Crystal record: Bi2SbS4 (Imma)

Bi2SbS4 was modelled from Bi3Te4 (Cmmm) by replacing 33.3% of the Bi by Sb in an ordered pattern, then replacing Te by S.

How was it computed?
Our DFT code relaxed the cell in r2SCAN, with our DFT code's soft PAW datasets, plane waves to 500 eV, Gaussian smearing of 0.1 eV. A copy was also relaxed with the hybrid HSE06 (our DFT code) and PBEsol (our DFT code).

Computing times, on virtual CPUs of a shared AMD EPYC server
Method | k-points | One run
r2SCAN (our DFT code) | 5×5×5 | 86 s on 1 CPU
PBEsol (our DFT code) | 5×5×5 | 78 s on 1 CPU
MS-PBEl (VASP) | 5×5×5 | not given
r2SCAN+SOC (our DFT code) | 5×5×5 | 2.8 min on 8 CPUs
HSE06 (our DFT code) | 5×5×5 | 49 s on 8 CPUs
One run is the wall time to compute the 14-atom cell from scratch, at fixed geometry with those k-points, plus any analysis of its bands, orbitals and charges, which differs between methods.

A machine-learned potential finds that this structure, once disturbed, distorts and gains at least 19 meV per atom. The formation energy's elemental references include the S8 molecule. HSE06 tends to make a metal's bands too wide and its moments too large, so a GGA is often nearer to measurement. The density of states is a broadened average over interpolated bands, and can be 20% or more from the value at the Fermi level itself.

What does the calculation predict?
Method | Formation energy (eV/atom) | Volume per atom (Å³) | Bulk modulus (GPa) | Density of states within 0.4 eV of E_F (states/eV per atom)
r2SCAN | −0.253 | 26.59 | n/a | 0.32
HSE06 | −0.165 | 26.33 | n/a | 0.28
PBEsol | −0.268 | 25.83 | 52 | 0.33

It has no band gap in r2SCAN, and the states at the Fermi level are mainly Sb p and Bi p. It has none in HSE06 either.

What is known of its stability?
At 0 K, PBEsol finds it unstable, with imaginary vibration at the zone centre (down to 102i cm⁻¹).

Where are the atoms?
The crystal is orthorhombic (Imma). Its primitive cell in POSCAR format:
Bi2SbS4
1.0
4.2264 -5.5698 3.9529
4.2264 5.5698 3.9529
-4.2264 5.5698 3.9529
S Bi Sb
8 4 2
Direct
0.25 0.2383 0.0117
0.75 0.2375 0.5125
0.25 0.7625 0.4875
0.75 0.7617 0.9883
0.2456 0.2544 0.5
0.7456 0.2544 0
0.7544 0.7456 0.5
0.2544 0.7456 0
0 0 0
0.5 0 0.5
0.5 0.5 0.5
0 0 0.5
0 0.5 0
0.5 0 0